Relaxed structures: Zr2Se3S

Sheets with different numbers of (100) layers were taken from layered Zr2Se3S, stacked as in the bulk. Indices refer to the conventional cell of the ordered crystal (Cm). On the hexagonal axes of the simpler crystal in which Se and S aren't told apart, (100) is of the type {0001}. Each sheet stands free in vacuum, and its atoms and in-plane lattice relaxed.

Zr2Se3S (Cm), relaxed in LDA (CP2K):
{"group": "Cm", "cell": {"a": 13.469, "b": 3.678, "c": 6.356, "beta": 118.13}, "sites": [["S", "2a", 0.1204, 0.5, 0.9545], ["Se", "2a", 0.1364, 0, 0.4689], ["Se", "2a", 0.368, 0.5, 0.5327], ["Se", "2a", 0.3685, 0, 0.0366], ["Zr", "2a", 0.003, 0.5, 0.5059], ["Zr", "2a", 0.0037, 0, 0.0013]]}

A sheet of Zr2Se3S (Cm), 1 layer, relaxed in PBE+D3(BJ) (GPAW):
6
Lattice="3.7257 0 0 0 6.4375 0 0 0 16.2215" pbc="T T F"
Se 0 4.293 6.495
S 1.863 1.069 6.698
Zr 0 0.014 8.085
Zr 1.863 3.204 8.102
Se 0 2.155 9.721
Se 1.863 5.359 9.71

A sheet of Zr2Se3S (Cm), 1 layer, relaxed in LDA (CP2K):
6
Lattice="3.6857 0 0 0 6.3662 0 0 0 16.2215" pbc="T T F"
Se 0 4.247 6.517
S 1.843 1.055 6.719
Zr 0 0.013 8.088
Zr 1.843 3.168 8.099
Se 0 2.133 9.696
Se 1.843 5.299 9.691

A sheet of Zr2Se3S (Cm), 2 layers, relaxed in PBE+D3(BJ) (GPAW):
12
Lattice="3.7173 0 0 0 6.4236 0 0 0 22.1836" pbc="T T F"
Se 0 4.288 6.471
S 1.859 1.061 6.682
Zr 0 0.011 8.077
Zr 1.859 3.195 8.078
Se 0 2.157 9.7
Se 1.859 5.339 9.698
Se 1.859 1.07 12.484
S 0 4.284 12.665
Zr 1.859 3.231 14.06
Zr 0 6.409 14.085
Se 0 2.142 15.689
Se 1.859 5.36 15.707

A sheet of Zr2Se3S (Cm), 2 layers, relaxed in LDA (CP2K):
12
Lattice="3.6822 0 0 0 6.3608 0 0 0 22.1836" pbc="T T F"
Se 0 4.245 6.522
S 1.841 1.046 6.733
Zr 0 0.008 8.106
Zr 1.841 3.161 8.103
Se 0 2.133 9.708
Se 1.841 5.284 9.711
Se 1.841 1.064 12.472
S 0 4.243 12.655
Zr 1.841 3.203 14.037
Zr 0 6.349 14.055
Se 0 2.123 15.64
Se 1.841 5.313 15.653
